Relaxed structures: Mg3Ag3Zn2

Films of Mg3Ag3Zn2 with (100) faces were cut to different thicknesses. Each has the bulk's composition, and bare surfaces. Indices refer to the conventional cell of the ordered crystal (Immm). The in-plane lattice was held at the bulk's, and all atoms relaxed.

Mg3Ag3Zn2 (Immm), relaxed in PBEsol:
{"group": "Immm", "cell": {"a": 3.311, "b": 4.488, "c": 18.113}, "sites": [["Ag", "2c", 0, 0, 0.5], ["Ag", "4j", 0, 0.5, 0.3684], ["Mg", "2a", 0, 0, 0], ["Mg", "4j", 0, 0.5, 0.1269], ["Zn", "4i", 0, 0, 0.2469]]}

The (100) surface of Mg3Ag3Zn2 (Immm), 5.0 Å film, relaxed in r2SCAN:
24
Lattice="18.2247 0 0 0 4.5111 0 0 0 16.3395" pbc="T T F"
Ag 0 2.256 6.448
Mg 9.112 2.256 6.439
Ag 2.226 0 6.461
Mg 6.569 0 6.543
Mg 11.656 0 6.543
Ag 15.999 0 6.461
Zn 4.647 2.256 6.796
Zn 13.577 2.256 6.796
Mg 0 0 8.17
Zn 4.244 0 8.17
Ag 9.112 0 8.17
Zn 13.981 0 8.17
Mg 2.236 2.256 8.17
Ag 7 2.256 8.17
Ag 11.225 2.256 8.17
Mg 15.988 2.256 8.17
Zn 4.647 2.256 9.543
Zn 13.577 2.256 9.543
Mg 6.569 0 9.797
Mg 11.656 0 9.797
Ag 2.226 0 9.878
Ag 15.999 0 9.878
Ag 0 2.256 9.892
Mg 9.112 2.256 9.9

The (100) surface of Mg3Ag3Zn2 (Immm), 5.0 Å film, relaxed in PBEsol:
24
Lattice="18.1068 0 0 0 4.4866 0 0 0 16.3395" pbc="T T F"
Mg 9.053 2.243 6.448
Ag 2.229 0 6.478
Mg 6.532 0 6.526
Mg 11.575 0 6.526
Ag 15.878 0 6.478
Ag 0 2.243 6.459
Zn 4.586 2.243 6.757
Zn 13.521 2.243 6.757
Mg 0 0 8.17
Zn 4.228 0 8.17
Ag 9.053 0 8.17
Zn 13.879 0 8.17
Mg 2.205 2.243 8.17
Ag 6.921 2.243 8.17
Ag 11.185 2.243 8.17
Mg 15.902 2.243 8.17
Zn 4.586 2.243 9.582
Zn 13.521 2.243 9.582
Mg 6.532 0 9.813
Mg 11.575 0 9.813
Ag 2.229 0 9.862
Ag 15.878 0 9.862
Ag 0 2.243 9.881
Mg 9.053 2.243 9.891

The (100) surface of Mg3Ag3Zn2 (Immm), 6.7 Å film, relaxed in r2SCAN:
32
Lattice="18.2247 0 0 0 4.5111 0 0 0 18.0092" pbc="T T F"
Mg 9.112 2.256 5.908
Mg 6.327 0 6.343
Mg 11.898 0 6.343
Ag 2.12 0 6.775
Ag 16.105 0 6.775
Ag 0 2.256 6.779
Zn 4.501 2.256 7.004
Zn 13.723 2.256 7.004
Ag 9.112 0 7.531
Ag 7.053 2.256 7.649
Ag 11.172 2.256 7.649
Zn 4.171 0 8.377
Zn 14.053 0 8.377
Mg 0 0 8.508
Mg 2.198 2.256 8.522
Mg 16.027 2.256 8.522
Mg 6.914 0 9.487
Mg 11.311 0 9.487
Mg 9.112 2.256 9.501
Zn 4.941 2.256 9.632
Zn 13.284 2.256 9.632
Ag 2.059 0 10.36
Ag 16.165 0 10.36
Ag 0 2.256 10.478
Zn 4.611 0 11.005
Zn 13.614 0 11.005
Ag 9.112 0 11.23
Ag 6.993 2.256 11.234
Ag 11.232 2.256 11.234
Mg 2.785 2.256 11.666
Mg 15.439 2.256 11.666
Mg 0 0 12.101

The (100) surface of Mg3Ag3Zn2 (Immm), 6.7 Å film, relaxed in PBEsol:
32
Lattice="18.1068 0 0 0 4.4866 0 0 0 18.0092" pbc="T T F"
Mg 9.053 2.243 5.902
Mg 6.258 0 6.335
Mg 11.848 0 6.335
Ag 2.113 0 6.796
Ag 15.994 0 6.796
Ag 0 2.243 6.801
Zn 4.44 2.243 6.992
Zn 13.667 2.243 6.992
Ag 9.053 0 7.538
Ag 6.999 2.243 7.647
Ag 11.108 2.243 7.647
Zn 4.129 0 8.411
Zn 13.978 0 8.411
Mg 0 0 8.518
Mg 2.174 2.243 8.539
Mg 15.933 2.243 8.539
Mg 6.88 0 9.471
Mg 11.227 0 9.471
Mg 9.053 2.243 9.492
Zn 4.925 2.243 9.598
Zn 13.182 2.243 9.598
Ag 2.054 0 10.362
Ag 16.052 0 10.362
Ag 0 2.243 10.471
Zn 4.613 0 11.018
Zn 13.494 0 11.018
Ag 9.053 0 11.209
Ag 6.94 2.243 11.214
Ag 11.166 2.243 11.214
Mg 2.795 2.243 11.674
Mg 15.312 2.243 11.674
Mg 0 0 12.108

The (100) surface of Mg3Ag3Zn2 (Immm), 8.3 Å film, relaxed in r2SCAN:
40
Lattice="18.2247 0 0 0 4.5111 0 0 0 19.679" pbc="T T F"
Ag 0 2.256 6.396
Mg 9.112 2.256 6.351
Ag 2.625 0 6.597
Mg 6.451 0 6.566
Mg 11.774 0 6.566
Ag 15.6 0 6.597
Zn 4.578 2.256 6.915
Zn 13.647 2.256 6.915
Mg 0 0 7.897
Ag 9.112 0 7.903
Ag 6.962 2.256 8.038
Ag 11.262 2.256 8.038
Mg 2.229 2.256 8.173
Mg 15.996 2.256 8.173
Zn 4.384 0 8.485
Zn 13.841 0 8.485
Ag 2.013 0 9.839
Mg 6.915 0 9.839
Mg 11.31 0 9.839
Ag 16.212 0 9.839
Ag 0 2.256 9.839
Zn 4.846 2.256 9.839
Mg 9.112 2.256 9.839
Zn 13.379 2.256 9.839
Zn 4.384 0 11.194
Zn 13.841 0 11.194
Mg 2.229 2.256 11.506
Mg 15.996 2.256 11.506
Ag 6.962 2.256 11.641
Ag 11.262 2.256 11.641
Mg 0 0 11.782
Ag 9.112 0 11.775
Zn 4.578 2.256 12.764
Zn 13.647 2.256 12.764
Ag 2.625 0 13.082
Mg 6.451 0 13.113
Mg 11.774 0 13.113
Ag 15.6 0 13.082
Ag 0 2.256 13.283
Mg 9.112 2.256 13.328

The (100) surface of Mg3Ag3Zn2 (Immm), 8.3 Å film, relaxed in PBEsol:
40
Lattice="18.1068 0 0 0 4.4866 0 0 0 19.679" pbc="T T F"
Mg 9.053 2.243 6.333
Ag 0 2.243 6.402
Ag 2.628 0 6.618
Mg 6.395 0 6.569
Mg 11.712 0 6.569
Ag 15.479 0 6.618
Zn 4.546 2.243 6.921
Zn 13.561 2.243 6.921
Mg 0 0 7.876
Ag 9.053 0 7.913
Ag 6.93 2.243 8.039
Ag 11.176 2.243 8.039
Mg 2.208 2.243 8.179
Mg 15.899 2.243 8.179
Zn 4.343 0 8.517
Zn 13.763 0 8.517
Ag 1.967 0 9.839
Mg 6.88 0 9.839
Mg 11.227 0 9.839
Ag 16.14 0 9.839
Ag 0 2.243 9.839
Zn 4.851 2.243 9.839
Mg 9.053 2.243 9.839
Zn 13.256 2.243 9.839
Zn 4.343 0 11.162
Zn 13.763 0 11.162
Mg 2.208 2.243 11.5
Mg 15.899 2.243 11.5
Ag 6.93 2.243 11.64
Ag 11.176 2.243 11.64
Mg 0 0 11.803
Ag 9.053 0 11.766
Zn 4.546 2.243 12.758
Zn 13.561 2.243 12.758
Ag 2.628 0 13.061
Mg 6.395 0 13.11
Mg 11.712 0 13.11
Ag 15.479 0 13.061
Ag 0 2.243 13.277
Mg 9.053 2.243 13.346
